CaZnSn4 (Immm)

CaZnSn4 was derived from SrInSn4 (Immm) by replacing Sr by Ca, then replacing In by Zn.

Structure relaxed by r2SCAN in the program VASP. Relaxed separately: PBEsol (VASP) and the machine-learned potential PET-OMat-S.

Computing times, on virtual CPUs of a shared Intel Xeon server
Method | k-points | One run
r2SCAN (VASP) | 10×10×10 | not given
r2SCAN (GPAW) | 10×10×10 | 12 min on 8 CPUs
PBEsol (VASP) | 10×10×10 | not given
PET-OMat-S | n/a | under 1 s on 1 CPU
One run is the wall time to compute the 6-atom cell from scratch, at fixed geometry with those k-points, plus any analysis of its bands, orbitals and charges, which differs between methods.

The density of states is a broadened average over interpolated bands, and can be 20% or more from the value at the Fermi level itself.

The crystal is orthorhombic (Immm). Its primitive cell in JSON:
{"lattice_angstrom": [[-2.1279, 3.4622, 5.324], [2.1279, -3.4622, 5.324], [2.1279, 3.4622, -5.324]], "species": ["Ca", "Zn", "Sn", "Sn", "Sn", "Sn"], "fractional": [[0.0, 0.0, 0.0], [0.5, 0.0, 0.5], [0.5545, 0.3448, 0.2098], [0.4455, 0.6552, 0.7902], [0.135, 0.3448, 0.7902], [0.865, 0.6552, 0.2098]]}

Property | Method and value
Formation energy (eV/atom) | r2SCAN gives −0.168, PBEsol gives −0.239, PET-OMat-S gives −0.211
Volume per atom (Å³) | r2SCAN gives 26.15, PBEsol gives 25.27, PET-OMat-S gives 26.78
Bulk modulus (GPa) | PET-OMat-S gives 40
Density of states at E_F (states/eV per atom) | r2SCAN gives 0.41, PBEsol gives 0.43

It has no band gap in r2SCAN.

At 0 K, PET-OMat-S finds no imaginary vibration in a supercell of 48 atoms.